Crystal record: HfW2Se8 (P-3m1)

HfW2Se8 was modelled from HfW2O8 (P-3m1) by replacing O by Se.

How was it computed?
rev-vdW-DF2: plane-wave DFT (VASP), gave the structure
HSE06+D3(BJ): hybrid DFT (VASP), at the rev-vdW-DF2 geometry

Computing times, on virtual CPUs of a shared Intel Xeon server
Method | k-points | One run
rev-vdW-DF2 (VASP) | 4×4×3 | 2.8 min on 2 CPUs
r2SCAN+D3(BJ) (VASP) | 4×4×3 | 3.8 min on 1 CPU
HSE06+D3(BJ) (VASP) | 3×3×3 | 7.6 min on 16 CPUs
HSEsol (VASP) | 3×3×3 | 7.9 min on 16 CPUs
One run is the wall time to compute the 11-atom cell from scratch, at fixed geometry with those k-points, plus any analysis of its bands, orbitals and charges, which differs between methods. Semilocal runs correct the energies, forces and stresses of HSE06+D3(BJ) (VASP) and HSEsol (VASP) for a coarse k-mesh, and a single run's time leaves them out.

An atom moved by 0.8 Å as the cell relaxed, so its bonds may not be those that it was built with. The cell's proportions changed by 27% as it relaxed. A machine-learned potential finds that this structure, once disturbed, distorts and gains at least 115 meV per atom. Spin-orbit coupling is left out of the properties listed below, though the crystal holds W. The HSE06+D3(BJ) k-mesh is coarse, which can put its gap about 0.05 eV off.

Where are the atoms?
The crystal is trigonal (P-3m1). Its primitive cell in extended XYZ format, in Å:
11
Lattice="7.5738 0 0 -3.7869 6.5591 0 0 0 6.3025" pbc="T T T"
Se 0 4.373 4.414
Se 3.787 2.186 1.888
Se -1.976 5.514 1.592
Se 5.763 1.045 4.71
Se 0 2.09 1.592
Se 3.787 4.469 4.71
Se 1.976 5.514 1.592
Se 1.81 1.045 4.71
Hf 0 0 0
W 0 4.373 2.146
W 3.787 2.186 4.157

What is known of its stability?
At 0 K, rev-vdW-DF2 finds it unstable against strain.

What does the calculation predict?
Property | Method and value
Band gap (eV) | rev-vdW-DF2 gives 0.39, HSE06+D3(BJ) gives 0.87
Formation energy (eV/atom) | rev-vdW-DF2 gives −0.198
Volume per atom (Å³) | rev-vdW-DF2 gives 28.46
Harmonic-mean electron mass (m_e) | rev-vdW-DF2 gives 0.569

In rev-vdW-DF2 the gap is indirect; the valence edge is mainly Se p; the conduction edge is mainly W d and Hf d. VdW-DF2 in the program VASP disagrees on the volume per atom, giving 32.56 Å³. The machine-learned potential PET-OMAD-S+D3(BJ) disagrees on the volume per atom, giving 26.07 Å³.